Relaxed structures: Mg2SiO4

In Mg2SiO4, one O atom in 16 was replaced by As or Se. All runs used one cell of 28 atoms, in which the atoms and the lattice relaxed.

Mg2SiO4 (Fd-3m), relaxed in r2SCAN+D4:
{"group": "Fd-3m", "origin": 2, "cell": {"a": 8.043}, "sites": [["Mg", "16c", 0, 0, 0], ["O", "32e", 0.0057, 0.0057, 0.7443], ["Si", "8b", 0.125, 0.125, 0.625]]}

As substituting for O in Mg2SiO4 (Fd-3m), 1 in 16, spin-polarized, relaxed in r2SCAN:
28
Lattice="4.14 0.1758 4.14 4.0686 0 -4.0686 0.1764 8.5191 0.1764" pbc="T T T"
Mg 3.109 3.226 -2.96
O 3.268 1.193 -2.861
O 3.016 7.267 -1.053
Mg 1.108 3.226 -0.959
O 5.258 1.363 -0.916
O 3.193 3.369 -0.876
O 5.1 5.265 -0.893
Mg 5.008 7.3 -0.916
O 1.207 1.193 -0.8
Mg 3.253 1.398 -0.816
Si 4.168 4.291 0.099
Si 0.232 0.316 0.232
Mg 3.152 7.3 0.939
O 3.176 5.265 1.031
O 5.159 3.396 1.09
Mg 1.059 5.311 1.059
Mg 5.259 1.083 1.19
O 3.152 1.363 1.189
O 1.175 3.231 1.175
O 7.187 5.466 1.197
O 5.228 7.431 1.16
O 1.227 7.643 1.227
Si 6.201 6.46 2.132
Si 2.163 2.279 2.163
O 3.143 3.243 3.143
Mg 3.093 5.227 3.093
O 5.265 5.466 3.118
As 3.33 7.718 3.33

As substituting for O in Mg2SiO4 (Fd-3m), 1 in 16, spin-polarized, relaxed in PBEsol:
28
Lattice="4.1754 0.1532 4.1754 4.0682 0 -4.0682 0.1561 8.4482 0.1561" pbc="T T T"
Mg 3.109 3.202 -2.957
O 3.242 1.181 -2.876
Mg 1.111 3.202 -0.959
O 3.027 7.251 -1.041
O 5.243 1.282 -0.92
O 3.196 3.318 -0.872
O 5.107 5.23 -0.885
Mg 5.027 7.291 -0.915
O 1.192 1.181 -0.827
Mg 3.23 1.334 -0.838
Si 4.174 4.247 0.106
Si 0.229 0.311 0.229
O 3.183 5.23 1.039
Mg 3.153 7.291 0.959
O 5.17 3.337 1.102
Mg 1.052 5.305 1.052
Mg 5.262 1.099 1.194
O 3.149 1.282 1.175
O 1.181 3.184 1.181
O 7.218 5.398 1.241
O 5.269 7.404 1.201
O 1.219 7.577 1.219
Si 2.164 2.211 2.164
Si 6.243 6.408 2.175
Mg 3.091 5.141 3.091
O 5.309 5.398 3.149
O 3.156 3.164 3.156
As 3.362 7.585 3.362

As substituting for O in Mg2SiO4 (Fd-3m), 1 in 16, spin-polarized, relaxed in r2SCAN+D4:
28
Lattice="4.1358 0.1694 4.1358 4.0638 0 -4.0638 0.171 8.4522 0.171" pbc="T T T"
Mg 3.107 3.203 -2.954
O 3.258 1.184 -2.864
Mg 1.11 3.203 -0.956
O 3.015 7.233 -1.049
O 5.241 1.325 -0.925
O 3.188 3.332 -0.876
O 5.092 5.226 -0.892
Mg 5.006 7.262 -0.913
O 1.2 1.184 -0.806
Mg 3.235 1.36 -0.828
Si 4.161 4.253 0.097
Si 0.231 0.311 0.231
Mg 3.151 7.262 0.942
O 3.172 5.226 1.028
O 5.151 3.354 1.087
Mg 1.056 5.287 1.056
Mg 5.245 1.085 1.182
O 3.139 1.325 1.177
O 1.172 3.202 1.172
O 7.179 5.424 1.198
O 5.224 7.386 1.16
O 1.222 7.573 1.222
Si 6.195 6.418 2.131
Si 2.155 2.245 2.155
O 3.136 3.201 3.136
Mg 3.082 5.176 3.082
O 5.261 5.424 3.116
As 3.327 7.642 3.327

Se substituting for O in Mg2SiO4 (Fd-3m), 1 in 16, relaxed in r2SCAN:
28
Lattice="4.1598 0.1047 4.1598 4.0904 0 -4.0904 0.1044 8.3269 0.1044" pbc="T T T"
Mg 3.112 3.156 -2.986
O 3.236 1.133 -2.946
O 3.011 7.187 -1.08
O 5.21 1.225 -0.989
Mg 1.105 3.156 -0.979
Mg 5.015 7.217 -0.953
O 1.144 1.133 -0.854
Mg 3.188 1.244 -0.902
O 3.186 3.24 -0.905
O 5.1 5.143 -0.917
Si 4.159 4.171 0.069
Si 0.229 0.273 0.229
Mg 3.138 7.217 0.924
O 3.173 5.143 1.01
Mg 1.035 5.234 1.035
Mg 5.223 1.068 1.132
O 3.101 1.225 1.119
O 5.149 3.249 1.058
O 5.24 7.256 1.149
O 1.154 3.121 1.154
O 7.203 5.286 1.205
O 1.168 7.444 1.168
Si 2.127 2.141 2.127
Si 6.21 6.285 2.12
O 3.12 3.072 3.12
Mg 3.074 5.036 3.074
O 5.296 5.286 3.113
Se 3.288 7.434 3.288

Se substituting for O in Mg2SiO4 (Fd-3m), 1 in 16, relaxed in PBEsol:
28
Lattice="4.1674 0.1059 4.1674 4.0976 0 -4.0976 0.1056 8.334 0.1056" pbc="T T T"
Mg 3.117 3.16 -2.99
O 3.237 1.137 -2.947
O 3.017 7.201 -1.081
O 5.218 1.215 -0.988
Mg 1.107 3.16 -0.98
Mg 5.027 7.229 -0.952
O 1.151 1.137 -0.86
Mg 3.194 1.242 -0.903
O 3.189 3.241 -0.909
O 5.11 5.151 -0.922
Si 4.166 4.175 0.069
Si 0.234 0.28 0.234
Mg 3.146 7.229 0.93
Mg 1.033 5.248 1.033
O 3.175 5.151 1.013
Mg 5.235 1.064 1.137
O 3.11 1.215 1.121
O 5.159 3.248 1.062
O 5.247 7.271 1.149
O 1.155 3.122 1.155
O 7.216 5.292 1.204
O 1.175 7.447 1.175
Si 2.131 2.137 2.131
Si 6.221 6.295 2.123
O 3.129 3.07 3.129
Mg 3.075 5.039 3.075
O 5.301 5.292 3.119
Se 3.3 7.44 3.3

Se substituting for O in Mg2SiO4 (Fd-3m), 1 in 16, relaxed in r2SCAN+D4:
28
Lattice="4.1506 0.1039 4.1506 4.0808 0 -4.0808 0.1036 8.3003 0.1036" pbc="T T T"
Mg 3.105 3.146 -2.978
O 3.226 1.131 -2.939
O 3.004 7.17 -1.077
O 5.195 1.215 -0.987
Mg 1.103 3.146 -0.976
O 1.142 1.131 -0.855
Mg 3.178 1.234 -0.903
O 3.178 3.227 -0.903
O 5.089 5.128 -0.916
Mg 5.004 7.198 -0.95
Si 4.149 4.157 0.068
Si 0.229 0.273 0.229
Mg 3.131 7.198 0.923
O 3.165 5.128 1.009
Mg 1.033 5.22 1.033
Mg 5.211 1.065 1.13
O 3.094 1.215 1.114
O 5.138 3.236 1.057
O 5.226 7.236 1.145
O 1.151 3.111 1.151
O 7.188 5.269 1.202
O 1.166 7.417 1.166
Si 2.122 2.131 2.122
Si 6.195 6.267 2.115
O 3.114 3.059 3.114
Mg 3.067 5.019 3.067
O 5.283 5.269 3.107
Se 3.281 7.409 3.281
